Relaxed structures from a DFT study of interstitial Cr in AlF3 (R-3c)

They can include metastable forms and reference structures, such as a clean host or a free molecule. Learned potentials proposed many of the starting structures, and made any amorphous part.

A periodic cell (Al16CrF48, charge +3, atomic moments summing to 2.7 μB), relaxed in r2SCAN:
65
Lattice="-4.884 -8.4593 0 -9.768 0 0 -4.884 -2.8198 -8.323" pbc="T T T"
Al -12.301 -7.033 -8.245
Al -7.287 -6.94 -8.242
Al -14.6 -2.868 -8.243
Al -9.766 -2.799 -8.243
F -14.146 -9.862 -7.268
F -9.343 -9.834 -7.32
F -16.102 -8.147 -7.337
F -11.197 -8.103 -7.316
F -8.766 -7.366 -7.319
F -11.741 -5.606 -7.333
F -8.81 -3.933 -7.268
F -11.229 -3.056 -7.269
F -6.346 -3.092 -7.324
F -13.706 -7.35 -7.247
F -6.86 -5.575 -7.232
F -13.629 -3.921 -7.239
Al -14.67 -8.499 -6.254
Al -12.148 -4.19 -6.252
Al -9.769 -8.432 -6.21
Al -7.37 -4.156 -6.248
F -15.652 -9.549 -5.218
F -10.785 -9.514 -5.207
F -8.315 -8.774 -5.219
F -13.25 -8.721 -5.157
F -15.197 -7.055 -5.243
F -10.199 -7.005 -5.216
F -13.138 -5.362 -5.236
F -8.284 -5.273 -5.158
F -10.743 -4.516 -5.222
F -5.861 -4.425 -5.233
F -12.659 -2.844 -5.158
F -7.79 -2.772 -5.226
Al -14.655 -5.618 -4.492
Al -12.227 -9.862 -4.188
Al -17.069 -9.847 -4.19
Al -9.78 -5.589 -4.186
F -11.739 -8.481 -3.119
F -6.882 -8.367 -3.132
F -13.762 -6.673 -3.074
F -8.834 -6.708 -3.12
F -11.265 -5.961 -3.12
F -6.266 -5.851 -3.07
F -4.406 -4.292 -3.062
F -9.378 -4.228 -3.096
F -6.276 -2.505 -3.129
F -11.208 -2.416 -3.097
F -8.725 -1.739 -3.102
F -3.864 -1.651 -3.131
Al -12.041 -7.141 -2.071
Al -7.515 -7.107 -2.077
Al -9.769 -2.792 -2.087
Al -4.864 -2.594 -2.081
Cr -4.893 -5.609 -1.747
F -5.808 -7.199 -1.079
F -12.82 -5.619 -1.082
F -5.798 -4.023 -1.067
F -8.319 -8.201 -1
F -13.204 -8.055 -1.05
F -10.697 -7.3 -0.991
F -7.73 -5.656 -1.04
F -10.825 -3.853 -1.04
F -8.319 -3.175 -1.042
F -3.498 -3.135 -1.042
F -5.399 -1.35 -0.996
F -10.166 -1.343 -1.043

A periodic cell (Al38CrF114, charge +3, atomic moments summing to 2.7 μB), relaxed in r2SCAN:
153
Lattice="0 0 -12.4844 7.326 9.8692 4.1615 12.21 -1.4099 -4.1615" pbc="T T T"
F 12.662 0.066 -15.569
Al 12.007 1.326 -14.539
Cr 14.648 2.824 -14.227
F 6.309 0.336 -13.51
F 8.771 1.099 -13.477
F 13.731 1.254 -13.544
F 11.817 2.792 -13.52
F 11.207 0.293 -13.426
Al 4.875 -0.05 -12.506
Al 9.712 0 -12.39
Al 12.094 4.215 -12.376
F 5.317 1.383 -11.458
F 13.225 3.146 -11.47
F 15.641 3.892 -11.472
F 12.657 5.618 -11.46
F 10.764 -1.065 -11.394
F 3.456 -0.322 -11.43
F 8.286 -0.309 -11.384
F 10.169 1.419 -11.396
F 8.275 3.143 -11.385
F 3.329 3.169 -11.386
F 5.819 3.891 -11.406
F 10.701 3.88 -11.4
F 15.674 7.403 -11.396
F 18.113 8.182 -11.385
Al 5.054 2.696 -10.377
Al 12.198 7.038 -10.388
Al 9.712 2.799 -10.33
Al 14.648 2.822 -10.343
Al 17.097 7.11 -10.329
F 11.8 0.002 -9.355
F 2.038 0.074 -9.376
F 3.878 1.796 -9.362
F 13.624 1.758 -9.357
F 4.256 4.223 -9.383
F 14.239 4.243 -9.359
F 6.239 5.965 -9.375
F 11.175 5.955 -9.372
F 8.718 6.715 -9.356
F 13.629 6.7 -9.353
F 11.747 8.44 -9.361
F 6.869 0.005 -9.316
F 8.745 1.712 -9.301
F 6.35 2.516 -9.264
F 11.179 2.487 -9.328
F 9.293 4.225 -9.335
F 16.093 5.995 -9.328
F 16.638 8.491 -9.3
Al 12.191 1.407 -8.299
Al 9.731 5.653 -8.325
Al 14.651 5.658 -8.299
Al 7.318 9.86 -8.308
Al 2.51 1.324 -8.216
Al 7.351 1.369 -8.229
Al 4.922 5.749 -8.214
F 13.229 0.32 -7.294
F 1.014 1.109 -7.3
F 10.777 1.058 -7.251
F 2.868 2.837 -7.31
F 5.855 4.559 -7.299
F 10.716 4.57 -7.28
F 8.288 5.319 -7.289
F 13.193 5.301 -7.292
F 10.18 7.059 -7.286
F 15.055 7.057 -7.251
F 8.337 8.842 -7.251
F 13.196 8.787 -7.257
F 3.498 0.286 -7.24
F 8.332 0.288 -7.224
F 5.895 1.054 -7.234
F 7.747 2.811 -7.232
F 12.628 2.821 -7.244
F 15.659 4.574 -7.245
F 5.329 7.122 -7.237
Al 12.135 4.267 -6.281
Al 0.013 0.003 -6.227
Al 4.927 -0.031 -6.169
Al 9.778 -0.014 -6.204
Al 7.314 4.246 -6.226
Al 9.781 8.464 -6.242
Al 14.627 8.459 -6.203
F 11.208 -0.322 -5.155
F 4.464 1.395 -5.167
F 9.338 1.418 -5.188
F 14.149 1.367 -5.223
F 6.306 3.177 -5.191
F 11.213 3.178 -5.171
F 3.873 3.877 -5.196
F 8.753 3.937 -5.198
F 13.637 3.978 -5.219
F 16.674 5.62 -5.172
F 6.886 5.674 -5.212
F 11.78 5.654 -5.188
F 8.774 7.421 -5.195
F 13.645 7.375 -5.155
F 18.561 7.371 -5.199
F 16.087 8.124 -5.188
F 6.331 8.17 -5.173
F 11.198 8.15 -5.168
F 6.352 -0.326 -5.139
Al 14.647 2.819 -4.492
Al 9.719 2.853 -4.183
Al 7.349 7.076 -4.164
Al 17.139 7.076 -4.183
Al 4.892 2.812 -4.137
Al 12.198 7.061 -4.146
F 2.893 -0.048 -3.118
F 7.792 0.027 -3.061
F 5.902 1.762 -3.089
F 10.738 1.753 -3.134
F 3.447 2.481 -3.084
F 8.328 2.507 -3.095
F 13.273 2.582 -3.058
F 15.122 4.138 -3.054
F 10.195 4.217 -3.106
F 5.312 4.253 -3.129
F 13.253 5.922 -3.083
F 8.342 5.984 -3.124
F 10.806 6.687 -3.089
F 15.678 6.745 -3.134
F 5.918 6.764 -3.118
F 12.673 8.422 -3.062
F 7.781 8.492 -3.128
F 17.537 8.453 -3.096
Al 2.443 1.331 -2.121
Al 9.758 5.626 -2.08
Al 4.946 5.687 -2.119
Al 14.674 5.856 -2.057
Al 7.33 1.431 -2.041
F 13.745 4.401 -1.055
F 3.944 4.532 -1.058
F 11.247 5.248 -1.052
F 1.42 0.331 -1.027
F 3.847 1.081 -1.01
F 6.883 2.825 -0.993
F 8.777 4.556 -1.006
F 6.324 5.3 -1.026
F 16.038 5.289 -1.034
F 9.358 7.021 -1.034
F 11.227 8.762 -1.013
F 16.095 8.774 -0.993
F 8.789 9.529 -1.05
F 14.18 7.066 -0.942
Al 7.334 4.235 0.016
Al 9.771 8.427 -0.003
Al 14.673 8.508 0.093
F 10.783 7.345 1.032
F 8.329 8.113 1.037
F 7.707 5.626 1.073
F 5.874 7.391 1.055
F 13.225 8.13 1.09
Al 7.311 7.066 2.081
F 6.875 8.45 3.155

A periodic cell (Al16CrF48, charge +2, atomic moments summing to 3.6 μB), relaxed in r2SCAN:
65
Lattice="-4.884 -8.4593 0 -9.768 0 0 -4.884 -2.8198 -8.323" pbc="T T T"
Al -14.659 -11.246 -8.303
Al -9.753 -11.232 -8.298
Al -17.083 -7.061 -8.285
Al -12.196 -7.042 -8.264
F -14.2 -9.844 -7.274
F -9.287 -9.844 -7.288
F -16.099 -8.137 -7.273
F -11.175 -8.134 -7.325
F -13.658 -7.361 -7.308
F -8.766 -7.334 -7.274
F -11.782 -5.613 -7.305
F -13.65 -3.887 -7.286
F -8.754 -3.866 -7.255
F -11.198 -3.131 -7.277
F -6.866 -5.646 -7.244
F -6.305 -3.111 -7.244
Al -9.734 -8.458 -6.273
Al -14.669 -8.435 -6.258
Al -12.207 -4.191 -6.253
Al -7.312 -4.224 -6.297
F -15.633 -9.516 -5.2
F -10.765 -9.521 -5.235
F -8.326 -8.754 -5.201
F -13.226 -8.73 -5.211
F -10.24 -7.079 -5.237
F -15.08 -7.016 -5.207
F -13.194 -5.283 -5.208
F -10.776 -4.566 -5.203
F -12.632 -2.796 -5.202
F -8.336 -5.238 -5.131
F -5.929 -4.537 -5.126
F -7.713 -2.835 -5.091
Al -17.077 -9.835 -4.198
Al -12.19 -9.712 -4.22
Al -9.861 -5.724 -4.209
Al -14.578 -5.644 -4.175
F -6.198 -2.44 -3.163
F -11.768 -8.438 -3.099
F -6.861 -8.432 -3.136
F -13.655 -6.714 -3.101
F -8.748 -6.688 -3.138
F -11.234 -5.978 -3.12
F -6.34 -5.901 -3.115
F -9.398 -4.294 -3.075
F -4.457 -4.209 -3.097
Cr -7.445 -3.977 -3.133
F -11.188 -2.467 -3.14
F -8.676 -1.845 -3.113
F -3.819 -1.702 -3.104
Al -7.329 -7.099 -2.059
Al -12.22 -7.029 -2.035
Al -4.736 -2.761 -2.027
Al -9.881 -2.74 -2.012
F -7.734 -5.574 -1.115
F -5.931 -3.836 -1.118
F -8.325 -3.182 -1.129
F -13.218 -8.128 -1.04
F -8.34 -8.114 -1.029
F -10.774 -7.359 -1.027
F -5.892 -7.347 -1.025
F -12.649 -5.613 -1.028
F -10.767 -3.886 -1.011
F -3.38 -3.119 -0.992
F -10.224 -1.354 -1.017
F -5.284 -1.392 -1.03

A periodic cell (Al16CrF48, charge +4, net moment 2 μB), relaxed in HSE06:
65
Lattice="-4.884 -8.4593 0 -9.768 0 0 -4.884 -2.8198 -8.323" pbc="T T T"
F -8.957 -7.096 -7.36
F -11.438 -5.619 -7.362
F -8.923 -4.207 -7.36
F -14.161 -9.883 -7.287
F -9.371 -9.823 -7.294
F -16.143 -8.184 -7.288
F -13.678 -7.322 -7.291
F -13.598 -3.89 -7.287
F -6.347 -3.202 -7.284
F -11.28 -8.159 -7.17
F -6.84 -5.687 -7.172
F -11.2 -3.077 -7.171
Al -14.662 -8.462 -6.311
Al -9.747 -8.42 -6.279
Al -12.193 -4.267 -6.275
Al -7.38 -4.232 -6.28
F -15.611 -9.593 -5.261
F -8.278 -8.784 -5.28
F -13.202 -8.718 -5.266
F -15.167 -7.07 -5.266
F -13.246 -5.375 -5.298
F -7.796 -2.773 -5.278
F -10.168 -7.102 -5.173
F -8.309 -5.252 -5.173
F -10.841 -4.569 -5.174
F -10.594 -9.833 -5.1
F -5.737 -4.273 -5.083
F -12.974 -2.823 -5.092
Al -12.423 -9.808 -4.171
Al -16.953 -9.735 -4.171
Al -14.61 -5.845 -4.175
Al -9.773 -5.641 -4.109
Cr -4.896 -2.82 -4.113
F -4.298 -4.22 -3.234
F -6.365 -2.569 -3.186
F -3.96 -1.654 -3.187
F -11.779 -8.525 -3.148
F -6.85 -8.407 -3.134
F -13.628 -6.799 -3.139
F -8.734 -6.715 -3.132
F -11.225 -6.002 -3.133
F -6.264 -5.936 -3.135
F -9.362 -4.203 -3.132
F -11.271 -2.46 -3.134
F -8.849 -1.723 -3.131
Al -7.334 -7.055 -2.073
Al -12.216 -7.045 -2.074
Al -9.772 -2.825 -2.069
F -8.377 -8.181 -1.046
F -13.21 -8.107 -1.034
F -5.921 -7.391 -1.031
F -10.801 -7.307 -1.045
F -7.814 -5.698 -1.043
F -12.675 -5.581 -1.049
F -10.704 -3.921 -1.04
F -8.271 -3.162 -1.046
F -10.188 -1.434 -1.026
F -5.846 -4.011 -0.911
F -3.384 -3.057 -0.908
F -5.44 -1.396 -0.906
Al -4.892 -2.821 -0.061
Al -14.655 -8.46 -0.043
Al -9.841 -8.332 -0.042
Al -7.407 -4.353 -0.04
Al -12.076 -4.238 -0.042

A periodic cell (Al16CrF48, charge +3, net moment 3 μB), relaxed in HSE06:
65
Lattice="-4.884 -8.4593 0 -9.768 0 0 -4.884 -2.8198 -8.323" pbc="T T T"
F -8.974 -7.109 -7.366
F -11.44 -5.6 -7.365
F -8.906 -4.217 -7.363
F -14.172 -9.877 -7.276
F -9.389 -9.828 -7.287
F -16.128 -8.177 -7.276
F -13.675 -7.332 -7.278
F -13.591 -3.879 -7.286
F -6.34 -3.215 -7.286
F -11.289 -8.144 -7.184
F -6.847 -5.703 -7.183
F -11.183 -3.077 -7.183
Al -14.657 -8.46 -6.266
Al -9.787 -8.435 -6.244
Al -7.347 -4.256 -6.245
Al -12.186 -4.232 -6.244
F -8.277 -8.767 -5.317
F -13.228 -5.373 -5.318
F -7.815 -2.782 -5.319
F -15.629 -9.578 -5.236
F -13.201 -8.742 -5.239
F -15.138 -7.056 -5.239
F -10.185 -7.079 -5.171
F -8.319 -5.279 -5.171
F -10.811 -4.564 -5.172
F -10.654 -9.716 -5.125
F -5.802 -4.367 -5.128
F -12.861 -2.839 -5.126
Al -12.37 -9.839 -4.151
Cr -4.89 -2.822 -4.181
Al -16.995 -9.755 -4.149
Al -14.608 -5.788 -4.149
Al -9.772 -5.641 -4.106
F -4.333 -4.289 -3.245
F -6.442 -2.57 -3.248
F -3.897 -1.603 -3.247
F -11.787 -8.503 -3.123
F -6.833 -8.406 -3.134
F -13.635 -6.807 -3.138
F -8.749 -6.729 -3.121
F -11.225 -5.985 -3.122
F -6.288 -5.956 -3.122
F -9.344 -4.211 -3.121
F -11.245 -2.467 -3.121
F -8.853 -1.712 -3.137
Al -12.222 -7.05 -2.082
Al -7.329 -7.057 -2.081
Al -9.769 -2.816 -2.081
F -8.365 -8.171 -1.034
F -13.213 -8.102 -1.022
F -5.922 -7.389 -1.022
F -10.799 -7.312 -1.041
F -7.814 -5.693 -1.042
F -12.669 -5.596 -1.033
F -10.705 -3.919 -1.04
F -8.285 -3.155 -1.034
F -10.184 -1.432 -1.021
F -5.86 -3.998 -0.917
F -3.384 -3.076 -0.917
F -5.421 -1.391 -0.918
Al -4.889 -2.821 -0.074
Al -14.658 -8.461 -0.033
Al -9.828 -8.336 -0.035
Al -7.412 -4.341 -0.036
Al -12.079 -4.247 -0.035

A periodic cell (Al16CrF48, charge +2, net moment 4 μB), relaxed in HSE06:
65
Lattice="-4.884 -8.4593 0 -9.768 0 0 -4.884 -2.8198 -8.323" pbc="T T T"
Al -19.503 -11.258 -8.311
Al -14.668 -11.249 -8.292
Al -17.064 -7.053 -8.308
Al -12.213 -7.034 -8.265
F -9.334 -9.855 -7.286
F -14.191 -9.848 -7.293
F -16.087 -8.134 -7.293
F -11.176 -8.094 -7.311
F -13.662 -7.368 -7.322
F -8.745 -7.361 -7.294
F -11.764 -5.607 -7.319
F -6.885 -5.64 -7.257
F -13.629 -3.885 -7.277
F -6.291 -3.152 -7.26
F -11.203 -3.104 -7.277
F -8.778 -3.868 -7.24
Al -14.668 -8.457 -6.28
Al -9.734 -8.449 -6.263
Al -12.177 -4.192 -6.266
Al -7.327 -4.214 -6.304
F -15.635 -9.522 -5.213
F -10.781 -9.49 -5.213
F -8.317 -8.79 -5.214
F -13.225 -8.729 -5.249
F -15.063 -7.033 -5.236
F -10.169 -7.044 -5.221
F -13.16 -5.294 -5.224
F -10.748 -4.556 -5.217
F -12.628 -2.825 -5.196
F -8.291 -5.246 -5.129
F -5.923 -4.579 -5.118
F -7.673 -2.827 -5.122
Al -17.071 -9.868 -4.206
Al -12.233 -9.714 -4.215
Al -14.526 -5.696 -4.232
Al -9.81 -5.668 -4.185
F -6.342 -6.054 -3.166
F -6.899 -8.487 -3.122
F -11.787 -8.389 -3.139
F -13.633 -6.68 -3.105
F -8.739 -6.682 -3.104
F -11.192 -5.937 -3.11
F -9.275 -4.212 -3.127
Cr -7.048 -4.206 -3.107
F -4.593 -4.205 -3.131
F -11.192 -2.484 -3.139
F -6.336 -2.359 -3.08
F -8.739 -1.743 -3.146
F -3.862 -1.733 -3.141
Al -9.81 -2.757 -2.067
Al -7.352 -7.171 -2.034
Al -12.188 -7.017 -2.046
Al -4.757 -2.725 -2.021
F -7.685 -5.606 -1.113
F -5.928 -3.86 -1.147
F -8.297 -3.183 -1.115
F -8.34 -8.167 -1.006
F -13.205 -8.097 -1.041
F -10.75 -7.368 -1.043
F -5.9 -7.398 -1.038
F -12.622 -5.604 -1.05
F -10.751 -3.868 -1.035
F -3.395 -3.136 -1.032
F -10.174 -1.384 -1.028
F -5.293 -1.401 -1.001

A periodic cell (Al16CrF48, charge +1, net moment 5 μB), relaxed in HSE06:
65
Lattice="-4.884 -8.4593 0 -9.768 0 0 -4.884 -2.8198 -8.323" pbc="T T T"
Al -19.509 -11.275 -8.32
Al -14.649 -11.275 -8.32
Al -17.079 -7.066 -8.319
Al -12.195 -7.052 -8.3
F -14.207 -9.873 -7.295
F -9.315 -9.873 -7.295
F -16.077 -8.137 -7.297
F -11.17 -8.12 -7.315
F -13.632 -7.407 -7.315
F -8.748 -7.385 -7.296
F -6.899 -5.654 -7.278
F -11.783 -5.633 -7.313
F -13.632 -3.901 -7.297
F -8.748 -3.88 -7.279
F -6.288 -3.166 -7.279
F -11.194 -3.15 -7.298
Al -14.649 -8.469 -6.273
Al -9.741 -8.469 -6.273
Al -12.196 -4.219 -6.273
Al -7.311 -4.233 -6.293
F -15.642 -9.534 -5.22
F -10.771 -9.514 -5.241
F -13.216 -8.781 -5.226
F -8.322 -8.796 -5.219
F -15.038 -7.053 -5.242
F -10.189 -7.071 -5.228
F -13.182 -5.303 -5.226
F -8.35 -5.269 -5.196
F -10.775 -4.588 -5.24
F -5.894 -4.612 -5.195
F -12.62 -2.825 -5.222
F -7.691 -2.814 -5.198
Al -17.079 -9.872 -4.204
Al -12.196 -9.788 -4.202
Al -14.564 -5.684 -4.202
Al -9.826 -5.686 -4.202
F -6.895 -8.489 -3.133
F -11.78 -8.438 -3.134
F -13.602 -6.72 -3.135
F -8.722 -6.676 -3.135
F -6.227 -6.111 -3.136
F -11.204 -6.001 -3.136
F -9.481 -4.235 -3.133
Cr -7.311 -4.232 -3.135
F -4.491 -4.234 -3.133
F -11.203 -2.465 -3.136
F -6.225 -2.354 -3.136
F -8.721 -1.791 -3.135
F -3.833 -1.746 -3.134
Al -12.195 -7.052 -2.066
Al -7.312 -7.136 -2.068
Al -9.826 -2.78 -2.067
Al -4.795 -2.781 -2.067
F -7.69 -5.649 -1.075
F -5.894 -3.85 -1.073
F -8.35 -3.195 -1.072
F -13.205 -8.127 -1.048
F -8.331 -8.142 -1.041
F -10.758 -7.389 -1.049
F -5.887 -7.409 -1.028
F -12.621 -5.639 -1.05
F -10.775 -3.876 -1.028
F -3.414 -3.161 -1.041
F -10.188 -1.392 -1.044
F -5.271 -1.41 -1.03

A periodic cell (Al16CrF48, net moment 4 μB), relaxed in HSE06:
65
Lattice="-4.884 -8.4593 0 -9.768 0 0 -4.884 -2.8198 -8.323" pbc="T T T"
Al -14.665 -11.244 -8.307
Al -7.331 -7.048 -8.299
Al -4.916 -2.867 -8.263
F -14.245 -9.812 -7.287
F -16.082 -8.104 -7.275
F -11.212 -8.148 -7.341
F -8.794 -7.478 -7.33
F -13.649 -7.363 -7.342
F -6.885 -5.664 -7.274
F -11.766 -5.631 -7.321
F -13.641 -3.945 -7.265
F -8.81 -3.891 -7.336
F -11.216 -3.142 -7.289
F -9.369 -9.921 -7.248
F -6.337 -3.231 -7.249
Al -9.805 -8.49 -6.252
Al -12.195 -4.233 -6.252
Al -14.64 -8.391 -6.24
Al -7.476 -4.288 -6.219
F -8.701 -5.745 -5.548
F -7.993 -2.409 -5.361
F -10.789 -9.571 -5.226
F -15.646 -9.46 -5.194
F -8.366 -8.789 -5.195
F -15.064 -6.949 -5.24
F -13.042 -5.385 -5.164
F -10.794 -4.549 -5.191
F -12.616 -2.81 -5.224
F -13.218 -8.522 -5.144
F -10.458 -7.219 -5.142
F -5.502 -4.399 -4.978
Al -9.873 -5.775 -4.26
Al -17.086 -9.86 -4.198
Al -12.252 -9.724 -4.218
Al -14.46 -5.654 -4.131
Cr -7.312 -4.252 -3.716
F -8.72 -6.693 -3.166
F -9.361 -4.254 -3.186
F -11.175 -2.471 -3.161
F -6.245 -2.395 -3.156
F -11.76 -8.459 -3.06
F -6.908 -8.482 -3.115
F -13.591 -6.779 -3.091
F -6.179 -6.08 -3.081
F -11.189 -5.991 -3.078
F -3.822 -1.766 -3.118
F -8.732 -1.732 -3.084
F -4.321 -4.291 -2.933
Al -7.312 -7.096 -2.071
Al -9.798 -2.804 -2.086
Al -4.82 -2.787 -2.055
Al -12.203 -7.065 -2.016
F -7.713 -5.623 -1.106
F -10.796 -3.893 -1.075
F -5.911 -3.842 -1.076
F -8.343 -3.191 -1.095
F -5.302 -1.367 -1.065
F -13.233 -8.123 -0.986
F -8.362 -8.091 -1.044
F -10.776 -7.357 -1.008
F -5.922 -7.442 -0.995
F -12.621 -5.634 -1.029
F -3.443 -3.103 -0.963
F -10.195 -1.427 -1.03
Al -7.318 -4.224 -0.012

A periodic cell (Al16CrF48, charge -2, net moment 4 μB), relaxed in HSE06:
65
Lattice="-4.884 -8.4593 0 -9.768 0 0 -4.884 -2.8198 -8.323" pbc="T T T"
Al -7.35 -7.041 -8.292
Al -9.808 -2.903 -8.3
Al -19.443 -11.198 -8.243
Al -12.221 -7.044 -8.247
F -12.343 -9.82 -7.491
F -9.21 -9.728 -7.331
F -13.675 -7.473 -7.269
F -8.786 -7.333 -7.33
F -6.954 -5.555 -7.349
F -8.826 -4.008 -7.314
F -11.246 -3.275 -7.284
F -14.607 -9.966 -7.179
F -11.089 -7.919 -7.195
F -11.832 -5.663 -7.185
F -13.568 -3.861 -7.238
F -16.145 -8.039 -7.126
F -6.004 -3.078 -7.008
Al -14.684 -8.519 -6.169
Al -9.679 -8.367 -6.197
Al -12.212 -4.253 -6.167
Al -12.069 -10.413 -5.955
Al -7.607 -4.71 -5.882
F -10.66 -9.551 -5.336
F -13.208 -9.002 -5.336
F -7.906 -6.353 -5.287
F -8.31 -8.843 -5.161
F -5.868 -4.785 -5.167
F -14.942 -7.159 -5.071
F -10.176 -7.043 -5.115
F -13.216 -5.315 -5.145
F -10.818 -4.591 -5.139
F -12.61 -2.836 -5.128
F -15.687 -9.543 -5.04
Al -9.579 -5.6 -4.18
Al -14.611 -5.704 -4.078
Cr -8.18 -3.199 -4.076
Al -2.474 -1.434 -4.056
F -11.652 -8.394 -3.082
F -11.088 -5.911 -3.083
F -4.438 -4.279 -3.071
F -3.949 -1.77 -3.117
F -6.96 -8.483 -3.027
F -13.574 -6.689 -3.045
F -8.74 -6.665 -2.984
F -6.26 -6.054 -3.03
F -6.363 -2.697 -3.036
F -11.327 -2.496 -2.926
F -8.977 -1.697 -2.888
F -9.413 -4.18 -2.758
Al -12.084 -7.094 -2.125
Al -4.956 -2.853 -2.079
Al -7.325 -7.061 -1.974
Al -9.873 -2.703 -1.828
F -7.704 -5.547 -1.072
F -3.472 -3.187 -1.066
F -8.393 -8.165 -1.042
F -13.189 -8.113 -1.007
F -10.749 -7.392 -0.969
F -5.854 -7.408 -1.015
F -12.532 -5.648 -1.006
F -5.35 -1.44 -1.048
F -10.768 -3.87 -0.86
F -5.888 -3.888 -0.936
F -8.371 -3.081 -0.852
F -10.311 -1.357 -0.8

A periodic cell (Al16CrF48, charge -4, net moment 4 μB), relaxed in HSE06:
65
Lattice="-4.884 -8.4593 0 -9.768 0 0 -4.884 -2.8198 -8.323" pbc="T T T"
Al -14.659 -11.187 -8.314
Al -4.882 -2.8 -8.22
F -8.91 -7.51 -7.64
F -11.244 -8.144 -7.357
F -11.765 -5.628 -7.388
F -8.736 -3.8 -7.351
F -14.252 -9.768 -7.258
F -9.483 -9.806 -7.285
F -16.143 -8.156 -7.327
F -13.676 -7.276 -7.278
F -6.997 -5.689 -7.319
F -13.407 -3.764 -7.262
F -11.11 -3.111 -7.23
F -6.242 -3.327 -7.146
Al -14.687 -8.334 -6.2
Al -9.746 -8.336 -6.19
Al -11.993 -4.281 -6.201
Al -7.439 -4.257 -6.126
F -8.615 -7.054 -5.473
F -8.301 -9.284 -5.389
F -10.529 -4.803 -5.4
F -15.197 -6.991 -5.317
F -13.141 -5.262 -5.279
F -7.86 -2.509 -5.287
F -10.803 -9.432 -5.179
F -13.225 -8.608 -5.179
F -10.81 -7.131 -5.246
F -4.663 -3.079 -5.161
F -15.581 -9.484 -5.138
F -12.062 -3.009 -4.937
Al -4.955 -4.66 -4.641
Al -12.236 -9.734 -4.174
Al -9.607 -6.169 -4.177
Al -12.159 -1.412 -4.13
Cr -7.244 -5.137 -3.903
F -7.027 -8.336 -3.264
F -9.423 -7.755 -3.195
F -13.571 -6.723 -3.168
F -9.483 -3.901 -3.211
F -11.106 -5.953 -3.082
F -6.325 -2.395 -3.098
F -3.827 -1.742 -3.079
F -11.788 -8.468 -3.024
F -4.311 -4.166 -2.976
F -8.743 -1.563 -3.041
F -11.211 -2.153 -2.828
F -6.262 -6.055 -2.49
Al -7.789 -6.974 -2.321
Al -12.258 -6.983 -2.15
Al -4.879 -2.759 -2.068
Al -9.731 -2.732 -2.039
F -12.568 -5.542 -1.151
F -5.919 -3.847 -1.069
F -8.268 -3.17 -1.09
F -8.404 -8.065 -1.033
F -13.235 -8.001 -0.976
F -10.851 -7.342 -0.964
F -10.759 -3.849 -1.011
F -3.454 -3.04 -1.012
F -5.332 -1.357 -1.024
F -6.036 -7.696 -0.899
F -8.01 -5.657 -0.908
F -9.992 -1.505 -0.807
Al -7.351 -4.272 -0.025
Al -2.466 -4.216 -0.036

A periodic cell (Al16CrF48, charge -3, net moment 3 μB), relaxed in HSE06:
65
Lattice="-4.884 -8.4593 0 -9.768 0 0 -4.884 -2.8198 -8.323" pbc="T T T"
Al -7.406 -7.059 -8.3
Al -14.589 -2.81 -8.264
Al -9.825 -2.831 -8.315
Al -12.231 -7.022 -8.249
F -8.75 -3.906 -7.438
F -9.399 -9.798 -7.311
F -13.731 -7.417 -7.319
F -8.825 -7.366 -7.296
F -6.981 -5.646 -7.293
F -11.222 -3.217 -7.268
F -14.553 -9.882 -7.177
F -12.228 -9.866 -7.203
F -16.197 -8.088 -7.179
F -11.843 -5.618 -7.241
F -13.549 -3.82 -7.174
F -6.114 -3.375 -7.219
F -11.143 -7.866 -7.132
Al -14.759 -8.417 -6.196
Al -9.727 -8.418 -6.191
Al -7.323 -4.271 -6.181
Al -12.128 -4.273 -6.125
Al -12.319 -10.133 -5.528
F -13.274 -8.651 -5.261
F -10.708 -9.487 -5.198
F -8.354 -9.04 -5.239
F -15.001 -7.032 -5.15
F -10.695 -4.628 -5.247
F -5.727 -4.65 -5.179
F -10.071 -7.059 -5.111
F -7.646 -6.778 -5.143
F -13.147 -5.351 -5.119
F -12.542 -2.894 -5.067
F -15.69 -9.478 -5.045
Al -8.923 -5.785 -4.57
Cr -8.305 -3.434 -4.195
Al -14.592 -5.662 -4.079
Al -2.468 -1.448 -4.054
F -3.95 -1.775 -3.105
F -6.996 -8.476 -3.038
F -11.727 -8.436 -3.027
F -13.714 -6.777 -3.032
F -8.763 -6.649 -2.961
F -6.272 -5.99 -3.016
F -11.343 -5.858 -3.009
F -4.382 -4.29 -3.021
F -6.363 -2.773 -3.033
F -8.937 -1.837 -3.015
F -11.329 -2.479 -2.925
F -9.408 -4.227 -2.725
Al -12.149 -7.066 -2.141
Al -4.971 -2.847 -2.07
Al -7.332 -7.032 -2.002
Al -9.841 -2.788 -1.898
F -5.362 -1.402 -1.062
F -13.211 -8.111 -0.975
F -8.402 -8.064 -1.014
F -5.899 -7.454 -1.016
F -7.678 -5.589 -0.986
F -3.503 -3.151 -1.027
F -10.806 -7.351 -0.944
F -12.691 -5.665 -0.939
F -10.824 -3.86 -0.862
F -5.872 -3.898 -0.907
F -8.353 -3.076 -0.866
F -10.215 -1.391 -0.922
